Tetragonal FeCuN from first principles

This crystal was derived from FeCuO (Pmmn) by replacing O by N.

Method
PBEsol: plane-wave DFT (our DFT code), gave the structure
HSE06: hybrid DFT (our DFT code), relaxed for itself
LDA+U: plane-wave DFT (GPAW; U = 5.0 eV on Cu 3d, U = 4.0 eV on Fe 3d), at the PBEsol geometry
r2SCAN: meta-GGA DFT (our DFT code), relaxed for itself

Computing times, on virtual CPUs of a shared AMD EPYC server
Method | k-points | One run
PBEsol (our DFT code) | 13×13×4 | 33 s on 1 CPU
LDA+U (GPAW) | 13×13×4 | not given
r2SCAN (our DFT code) | 13×13×4 | 44 s on 1 CPU
HSE06 (our DFT code) | 11×11×3 | 54 s on 6 CPUs
HSE06 (VASP) | 12×12×4 | not given
PBEsol+DMFT (w2dynamics) | 18×18×6 | not given
One run is the wall time to compute the 6-atom cell from scratch, at fixed geometry with those k-points, plus any analysis of its bands, orbitals and charges, which differs between methods. HSE06 (VASP) takes its exact exchange from every second k-point along each axis. DMFT's k-points and times are for primitive cells, which can have fewer atoms, and one run covers its bands and all the iterations of its loop.

HSE06 tends to make a metal's bands too wide and its moments too large, so a GGA is often nearer to measurement. The density of states is a broadened average over interpolated bands, and can be 20% or more from the value at the Fermi level itself. Bulk FeCuN was computed with parallel spins. At its relaxed geometry under PBEsol, the lower of two antiparallel starts ends within 15 meV per magnetic atom, so the true order is left open.

Structure
The crystal is tetragonal (P4/nmm). Its primitive cell in POSCAR format:
FeCuN
1.0
2.7369 0 0
0 2.7369 0
0 0 7.6812
N Fe Cu
2 2 2
Direct
0 0 0.3578
0.5 0.5 0.6422
0 0 0.6211
0.5 0.5 0.3789
0 0 0.104
0.5 0.5 0.896

Properties
Property | Method and value
Formation energy (eV/atom) | PBEsol gives 0.113
Spin moment per atom (μB) | PBEsol gives 0.66, HSE06 gives 1.41, LDA+U gives 1.24, r2SCAN gives 1.20
Volume per atom (Å³) | PBEsol gives 9.59
Bulk modulus (GPa) | PBEsol gives 208
Density of states at E_F (states/eV per atom) | PBEsol gives 0.78, HSE06 gives 0.29, LDA+U gives 0.40, r2SCAN gives 0.45
Shear modulus (GPa) | PBEsol gives 61
Debye temperature from elasticity (K) | PBEsol gives 445
Highest phonon at Γ (cm⁻¹) | PBEsol gives 501

It has no band gap in PBEsol, and the states at the Fermi level are mainly Fe d. It has none in HSE06 either. Dynamical mean-field theory (PBEsol+DMFT in w2dynamics; U = 7.2 eV and J = 0.82 eV on Fe d; a static U of 6 eV on N p) describes the paramagnet at 600 K. Such results depend on U and J, and some true Mott insulators stay metals. The paramagnet is a metal whose quasiparticles are damped, so its mass enhancement is rough. It has a mass enhancement of 2.9 and unscreened d moments of up to 1.5 μB.

Stability
At 0 K, PBEsol finds no imaginary vibration at the zone centre. In PBEsol it is unstable against its elements.